Relaxed structures: AgZrPO5

In AgZrPO5, every Ag atom was replaced by Na, K or Au. Each began in the structure of AgZrPO5, and the atoms and the lattice relaxed within its symmetry.

KZrPO5 (C2/c), relaxed in PBEsol:
{"group": "C2/c", "cell": {"a": 7.023, "b": 9.17, "c": 7.556, "beta": 115.93}, "sites": [["K", "4e", 0, 0.3335, 0.75], ["O", "4e", 0, 0.0661, 0.75], ["O", "8f", 0.0792, 0.2161, 0.127], ["O", "8f", 0.1818, 0.4144, 0.3887], ["P", "4e", 0, 0.3138, 0.25], ["Zr", "4a", 0, 0, 0]]}

KZrPO5 (C2/c), held on the lattice of AgZrPO5, relaxed in r2SCAN:
{"group": "C2/c", "cell": {"a": 7.148, "b": 8.742, "c": 7.64, "beta": 116.9}, "sites": [["K", "4e", 0, 0.3326, 0.75], ["O", "4e", 0, 0.0623, 0.75], ["O", "8f", 0.08, 0.2212, 0.1287], ["O", "8f", 0.1821, 0.4187, 0.3912], ["P", "4e", 0, 0.3179, 0.25], ["Zr", "4a", 0, 0, 0]]}

KZrPO5 (C2/c), held on the lattice of AgZrPO5, relaxed in PBEsol:
{"group": "C2/c", "cell": {"a": 7.255, "b": 8.622, "c": 7.705, "beta": 117.49}, "sites": [["K", "4e", 0, 0.3302, 0.75], ["O", "4e", 0, 0.0588, 0.75], ["O", "8f", 0.0752, 0.2236, 0.125], ["O", "8f", 0.1846, 0.4223, 0.3886], ["P", "4e", 0, 0.3203, 0.25], ["Zr", "4a", 0, 0, 0]]}
